Relaxed structures: InGaAlAs3

One point defect at a time was put into InGaAlAs3: Ga vacancy; As vacancy (next to 2 Al and 2 In); As vacancy (next to 2 Al and 2 Ga). The perfect cell has 30 atoms. Its lattice was held, and the atoms relaxed.

A neutral Ga vacancy in InGaAlAs3 (Imm2), 30-atom cell, relaxed in PBEsol (GPAW):
29
Lattice="-4.1134 -8.2132 0 8.2268 -4.1066 0 -2.0567 6.1599 8.731" pbc="T T T"
Al 0.013 -8.271 0.138
Al 4.101 -8.243 0.107
Al 0 -4.107 0.056
Al 4.126 -4.077 0.107
Al -0.013 0.058 0.138
As 0.004 -6.157 1.461
As 4.113 -6.16 1.458
As -0.004 -2.056 1.461
As 3.963 -10.239 1.603
As 4.264 -2.08 1.603
Ga -2.098 -6.144 2.819
Ga 2.098 -2.069 2.819
Ga 2.062 -6.229 2.913
Ga -2.062 -1.984 2.913
As 2.05 -8.479 3.969
As -2.05 0.266 3.969
As 2.057 0 4.225
As -2.076 -4.089 4.251
As 2.076 -4.124 4.251
In -4.249 -4.086 5.759
In 4.249 -4.127 5.759
In -0.095 0.021 5.76
In 4.209 -0.021 5.76
In 0 -4.107 5.854
As 4.107 -2.078 7.411
As -0.018 -2.024 7.433
As 4.132 2.024 7.433
As 0.006 2.078 7.411
As -4.113 -2.053 7.452

A neutral As vacancy (next to 2 Al and 2 Ga) in InGaAlAs3 (Imm2), 30-atom cell, relaxed in PBEsol (GPAW):
29
Lattice="-4.1134 -8.2132 0 8.2268 -4.1066 0 -2.0567 6.1599 8.731" pbc="T T T"
Al -0.043 -4.163 0.037
Al 8.14 -4.141 0.044
Al -0.048 -8.51 0.107
Al 4.078 -8.094 0.075
Al 3.971 -3.596 0.294
As 4.16 -10.23 1.408
As -0.005 -6.307 1.388
As 4.102 -5.949 1.402
As -0.004 -2.096 1.43
Ga 2.309 -2.195 2.5
Ga 2.058 -6.162 2.797
Ga -2.071 -2.071 2.805
Ga -2.005 -6.205 2.865
Ga 6.508 -2.052 3.083
As 2.084 -0.146 4.097
As -2.072 -4.116 4.222
As 2.048 -4.106 4.161
As 1.974 -8.174 4.255
As -2.051 -0.042 4.274
In -4.146 -4.134 5.822
In 0.022 -4.105 5.805
In 4.055 -4.123 5.824
In 0.094 -0.024 5.837
In 3.99 0.054 5.881
As -4.159 -2.087 7.448
As 4.061 -2.061 7.423
As -0.045 -2.083 7.46
As 0.011 2.059 7.471
As 3.957 2.139 7.517
